Relaxed structures: BiSbS3

Sheets with different numbers of (001) layers were taken from layered BiSbS3, stacked as in the bulk. Indices refer to the conventional cell of the ordered crystal (P21/m). On the hexagonal axes of the simpler crystal in which Sb and Bi aren't told apart, (001) is of the type {0001}. Each sheet stands free in vacuum, and its atoms and in-plane lattice relaxed.

A sheet of BiSbS3 (P21/m), 3 layers, relaxed in PBE+D3(BJ):
30
Lattice="3.937 0 0 0 6.8915 0 0 0 37.744" pbc="T T F"
S 2.953 2.99 6.436
S 0.985 6.195 6.424
Sb 0.985 4.055 7.807
Bi 2.953 0.556 7.931
S 0.985 1.671 9.728
S 2.953 5.225 9.691
Bi 0.985 6.336 11.482
Sb 2.953 2.84 11.604
S 2.953 0.699 12.976
S 0.985 3.906 12.989
S 0.984 1.61 15.606
S 2.953 5.29 15.592
Sb 0.984 6.355 16.977
Bi 2.953 2.861 17.098
S 2.953 0.631 18.85
S 0.984 3.978 18.894
Bi 0.984 1.748 20.646
Sb 2.953 5.145 20.767
S 2.953 2.999 22.137
S 0.984 6.211 22.152
S 2.953 0.703 24.755
S 0.984 3.91 24.768
Sb 0.984 1.769 26.14
Bi 2.953 5.165 26.262
S 2.953 2.938 28.016
S 0.984 6.275 28.052
Bi 0.984 4.053 29.813
Sb 2.952 0.554 29.937
S 0.984 1.619 31.308
S 2.952 5.305 31.32
